Relaxed structures: HgS

In HgS, one Hg atom in 16 was replaced by Ni or Ge. All runs used one cell of 32 atoms, in which the atoms and the lattice relaxed.

HgS (F-43m), relaxed in r2SCAN+rVV10 (our DFT code):
{"group": "F-43m", "cell": {"a": 5.895}, "sites": [["Hg", "4a", 0, 0, 0], ["S", "4d", 0.25, 0.25, 0.75]]}

HgS (F-43m), relaxed in r2SCANh (our DFT code):
{"group": "F-43m", "cell": {"a": 5.91}, "sites": [["Hg", "4a", 0, 0, 0], ["S", "4d", 0.25, 0.25, 0.75]]}

Ni substituting for Hg in HgS (F-43m), 1 in 16, spin-polarized, relaxed in r2SCAN (our DFT code):
{"group": "I-43m", "cell": {"a": 11.753}, "sites": [["Hg", "6b", 0, 0, 0.5], ["Hg", "24g", 0.0029, 0.2457, 0.2457], ["Ni", "2a", 0, 0, 0], ["S", "8c", 0.1107, 0.1107, 0.1107], ["S", "24g", 0.1247, 0.3733, 0.3733]]}

Ni substituting for Hg in HgS (F-43m), 1 in 16, spin-polarized, relaxed in PBEsol (our DFT code):
{"group": "I-43m", "cell": {"a": 11.639}, "sites": [["Hg", "6b", 0, 0, 0.5], ["Hg", "24g", 0.0034, 0.2453, 0.2453], ["Ni", "2a", 0, 0, 0], ["S", "8c", 0.1099, 0.1099, 0.1099], ["S", "24g", 0.1249, 0.3733, 0.3733]]}

Ni substituting for Hg in HgS (F-43m), 1 in 16, spin-polarized, relaxed in r2SCAN+rVV10 (our DFT code):
{"group": "I-43m", "cell": {"a": 11.685}, "sites": [["Hg", "6b", 0, 0, 0.5], ["Hg", "24g", 0.0036, 0.2458, 0.2458], ["Ni", "2a", 0, 0, 0], ["S", "8c", 0.1106, 0.1106, 0.1106], ["S", "24g", 0.125, 0.3734, 0.3734]]}

Ge substituting for Hg in HgS (F-43m), 1 in 16, relaxed in r2SCAN (our DFT code):
{"group": "I-43m", "cell": {"a": 11.87}, "sites": [["Ge", "2a", 0, 0, 0], ["Hg", "6b", 0, 0, 0.5], ["Hg", "24g", 0.001, 0.2502, 0.7498], ["S", "8c", 0.1248, 0.1248, 0.1248], ["S", "24g", 0.1248, 0.3751, 0.3751]]}

Ge substituting for Hg in HgS (F-43m), 1 in 16, relaxed in PBEsol (our DFT code):
{"group": "I-43m", "cell": {"a": 11.765}, "sites": [["Ge", "2a", 0, 0, 0], ["Hg", "6b", 0, 0, 0.5], ["Hg", "24g", 0.0015, 0.25, 0.75], ["S", "8c", 0.1249, 0.1249, 0.1249], ["S", "24g", 0.1245, 0.3749, 0.3749]]}

Ge substituting for Hg in HgS (F-43m), 1 in 16, relaxed in vdW-DF3-opt2 (Quantum ESPRESSO):
{"group": "I-43m", "cell": {"a": 11.872}, "sites": [["Ge", "2a", 0, 0, 0], ["Hg", "6b", 0, 0, 0.5], ["Hg", "24g", 0.0013, 0.2499, 0.7501], ["S", "8c", 0.1239, 0.1239, 0.1239], ["S", "24g", 0.1245, 0.3748, 0.3748]]}

Ge substituting for Hg in HgS (F-43m), 1 in 16, relaxed in r2SCAN+rVV10 (our DFT code):
{"group": "I-43m", "cell": {"a": 11.804}, "sites": [["Ge", "2a", 0, 0, 0], ["Hg", "6b", 0, 0, 0.5], ["Hg", "24g", 0.001, 0.2502, 0.7498], ["S", "8c", 0.1248, 0.1248, 0.1248], ["S", "24g", 0.1247, 0.375, 0.375]]}

Ge substituting for Hg in HgS (F-43m), 1 in 16, relaxed in r2SCANh (our DFT code):
{"group": "I-43m", "cell": {"a": 11.839}, "sites": [["Ge", "2a", 0, 0, 0], ["Hg", "6b", 0, 0, 0.5], ["Hg", "24g", 0.0008, 0.2503, 0.7497], ["S", "8c", 0.1255, 0.1255, 0.1255], ["S", "24g", 0.1248, 0.1248, 0.6249]]}

Ge substituting for Hg in HgS (F-43m), 1 in 16, relaxed in HSE06 (our DFT code):
{"group": "I-43m", "cell": {"a": 11.864}, "sites": [["Ge", "2a", 0, 0, 0], ["Hg", "6b", 0, 0, 0.5], ["Hg", "24g", 0.0006, 0.2504, 0.7496], ["S", "8c", 0.126, 0.126, 0.126], ["S", "24g", 0.1248, 0.1248, 0.625]]}
